Relaxed structures: Y4ZnC2Bi

In Y4ZnC2Bi, one Y atom in 16 (site 2 of 2) was replaced by Zr or Er. All runs used one cell of 32 atoms, in which the atoms and the lattice relaxed.

Y4ZnC2Bi (P-6m2), relaxed in PBEsol:
{"group": "P-6m2", "cell": {"a": 3.615, "c": 14.956}, "sites": [["Bi", "1d", "1/3", "2/3", 0.5], ["C", "2i", "2/3", "1/3", 0.241], ["Y", "2g", 0, 0, 0.3264], ["Y", "2h", "1/3", "2/3", 0.15], ["Zn", "1a", 0, 0, 0]]}

Y4ZnC2Bi (P-6m2), relaxed in r2SCAN+rVV10:
{"group": "P-6m2", "cell": {"a": 3.663, "c": 14.928}, "sites": [["Bi", "1d", "1/3", "2/3", 0.5], ["C", "2i", "2/3", "1/3", 0.2423], ["Y", "2g", 0, 0, 0.3273], ["Y", "2h", "1/3", "2/3", 0.1498], ["Zn", "1a", 0, 0, 0]]}

Zr substituting for Y (site 2 of 2) in Y4ZnC2Bi (P-6m2), 1 in 16, relaxed in r2SCAN:
{"group": "P3m1", "cell": {"a": 7.272, "c": 15.183}, "sites": [["Bi", "1a", 0, 0, 0.4991], ["Bi", "3d", 0.0074, 0.5037, 0.4984], ["C", "1c", "2/3", "1/3", 0.2417], ["C", "1c", "2/3", "1/3", 0.7592], ["C", "3d", 0.16, 0.32, 0.242], ["C", "3d", 0.1669, 0.3338, 0.7537], ["Y", "1a", 0, 0, 0.8375], ["Y", "1b", "1/3", "2/3", 0.3226], ["Y", "1b", "1/3", "2/3", 0.6715], ["Y", "3d", 0.0007, 0.5004, 0.85], ["Y", "3d", 0.3355, 0.1678, 0.67], ["Y", "3d", 0.3396, 0.1698, 0.3298], ["Y", "3d", 0.5019, 0.0038, 0.1465], ["Zn", "1b", "1/3", "2/3", 0], ["Zn", "3d", 0.2462, 0.1231, 0.0081], ["Zr", "1a", 0, 0, 0.1728]]}

Zr substituting for Y (site 2 of 2) in Y4ZnC2Bi (P-6m2), 1 in 16, relaxed in PBEsol:
{"group": "P3m1", "cell": {"a": 7.153, "c": 15.162}, "sites": [["Bi", "1a", 0, 0, 0.4991], ["Bi", "3d", 0.0037, 0.5018, 0.4986], ["C", "1c", "2/3", "1/3", 0.2407], ["C", "1c", "2/3", "1/3", 0.7596], ["C", "3d", 0.161, 0.322, 0.2404], ["C", "3d", 0.1672, 0.3344, 0.755], ["Y", "1a", 0, 0, 0.8389], ["Y", "1b", "1/3", "2/3", 0.3231], ["Y", "1b", "1/3", "2/3", 0.6718], ["Y", "3d", 0.3351, 0.1675, 0.6707], ["Y", "3d", 0.3387, 0.1694, 0.329], ["Y", "3d", 0.5002, 0.0004, 0.8493], ["Y", "3d", 0.502, 0.0041, 0.1477], ["Zn", "1b", "1/3", "2/3", 0.9998], ["Zn", "3d", 0.2518, 0.1259, 0.0079], ["Zr", "1a", 0, 0, 0.1713]]}

Zr substituting for Y (site 2 of 2) in Y4ZnC2Bi (P-6m2), 1 in 16, relaxed in r2SCAN+rVV10:
{"group": "P3m1", "cell": {"a": 7.249, "c": 15.106}, "sites": [["Bi", "1a", 0, 0, 0.4991], ["Bi", "3d", 0.0072, 0.5036, 0.4985], ["C", "1c", "2/3", "1/3", 0.2416], ["C", "1c", "2/3", "1/3", 0.7594], ["C", "3d", 0.1602, 0.3205, 0.2417], ["C", "3d", 0.1669, 0.3339, 0.7538], ["Y", "1a", 0, 0, 0.838], ["Y", "1b", "1/3", "2/3", 0.323], ["Y", "1b", "1/3", "2/3", 0.6713], ["Y", "3d", 0.0002, 0.5001, 0.8506], ["Y", "3d", 0.3355, 0.1678, 0.6697], ["Y", "3d", 0.3395, 0.1697, 0.3302], ["Y", "3d", 0.502, 0.004, 0.1461], ["Zn", "1b", "1/3", "2/3", 0.0001], ["Zn", "3d", 0.2475, 0.1237, 0.0078], ["Zr", "1a", 0, 0, 0.1724]]}
